Relaxed structures: TlBiSe2

In TlBiSe2, a fraction x of the Se atoms was replaced by Te. Every composition used one cell of 8 atoms with 4 of these sites, and the atoms and the lattice relaxed.

TlBiSe2 (C2/m), relaxed in PBEsol (VASP):
{"group": "C2/m", "cell": {"a": 7.345, "b": 4.242, "c": 7.784, "beta": 108.36}, "sites": [["Bi", "2a", 0, 0, 0], ["Se", "4i", 0.241, 0.5, 0.2228], ["Tl", "2d", 0, 0.5, 0.5]]}

TlBiSe2 (C2/m), relaxed in PBE (Quantum ESPRESSO):
{"group": "C2/m", "cell": {"a": 7.469, "b": 4.313, "c": 8.023, "beta": 108.1}, "sites": [["Bi", "2a", 0, 0, 0], ["Se", "4i", 0.239, 0.5, 0.2166], ["Tl", "2d", 0, 0.5, 0.5]]}

TlBiSe2 (C2/m), relaxed in rev-vdW-DF2 (CP2K):
{"group": "C2/m", "cell": {"a": 7.48, "b": 4.32, "c": 7.956, "beta": 108.29}, "sites": [["Bi", "2a", 0, 0, 0], ["Se", "4i", 0.2407, 0.5, 0.2219], ["Tl", "2d", 0, 0.5, 0.5]]}

Tl2Bi2TeSe3 (Cm), relaxed in PBE (Quantum ESPRESSO):
{"group": "Cm", "cell": {"a": 15.66, "b": 4.377, "c": 7.573, "beta": 99.09}, "sites": [["Bi", "2a", 0.4947, 0.5, 0.0061], ["Bi", "2a", 0.4976, 0, 0.4913], ["Se", "2a", 0.1017, 0, 0.3641], ["Se", "2a", 0.3847, 0, 0.129], ["Se", "2a", 0.3939, 0.5, 0.6307], ["Te", "2a", 0.1124, 0.5, 0.8714], ["Tl", "2a", 0.2537, 0.5, 0.2647], ["Tl", "2a", 0.2613, 0, 0.7426]]}

TlBiTeSe (C2/m), relaxed in PBEsol (VASP):
{"group": "C2/m", "cell": {"a": 15.361, "b": 4.365, "c": 7.492, "beta": 98.92}, "sites": [["Bi", "2a", 0, 0, 0], ["Bi", "2d", 0, 0.5, 0.5], ["Se", "4i", 0.1027, 0, 0.3656], ["Te", "4i", 0.1237, 0.5, 0.8754], ["Tl", "4i", 0.2433, 0.5, 0.2815]]}

TlBiTeSe (C2/m), relaxed in rev-vdW-DF2 (CP2K):
{"group": "C2/m", "cell": {"a": 15.721, "b": 4.45, "c": 7.655, "beta": 98.99}, "sites": [["Bi", "2a", 0, 0, 0], ["Bi", "2d", 0, 0.5, 0.5], ["Se", "4i", 0.1021, 0, 0.3652], ["Te", "4i", 0.1233, 0.5, 0.8754], ["Tl", "4i", 0.2428, 0.5, 0.2823]]}

Tl2Bi2Te3Se (Cm), relaxed in PBE (Quantum ESPRESSO):
{"group": "Cm", "cell": {"a": 15.981, "b": 4.511, "c": 7.804, "beta": 99.26}, "sites": [["Bi", "2a", 0.0026, 0, 0.0098], ["Bi", "2a", 0.0053, 0.5, 0.4937], ["Se", "2a", 0.1071, 0, 0.3665], ["Te", "2a", 0.1169, 0.5, 0.8733], ["Te", "2a", 0.3862, 0, 0.129], ["Te", "2a", 0.3958, 0.5, 0.6317], ["Tl", "2a", 0.2397, 0.5, 0.2632], ["Tl", "2a", 0.2464, 0, 0.7329]]}

TlBiTe2 (C2/m), relaxed in PBEsol (VASP):
{"group": "C2/m", "cell": {"a": 7.796, "b": 4.501, "c": 8.125, "beta": 108.68}, "sites": [["Bi", "2a", 0, 0, 0], ["Te", "4i", 0.2431, 0.5, 0.2291], ["Tl", "2d", 0, 0.5, 0.5]]}

TlBiTe2 (C2/m), relaxed in PBE (Quantum ESPRESSO):
{"group": "C2/m", "cell": {"a": 7.932, "b": 4.581, "c": 8.384, "beta": 108.41}, "sites": [["Bi", "2a", 0, 0, 0], ["Te", "4i", 0.2409, 0.5, 0.2226], ["Tl", "2d", 0, 0.5, 0.5]]}

TlBiTe2 (C2/m), relaxed in rev-vdW-DF2 (CP2K):
{"group": "C2/m", "cell": {"a": 7.959, "b": 4.596, "c": 8.347, "beta": 108.57}, "sites": [["Bi", "2a", 0, 0, 0], ["Te", "4i", 0.2427, 0.5, 0.2276], ["Tl", "2d", 0, 0.5, 0.5]]}
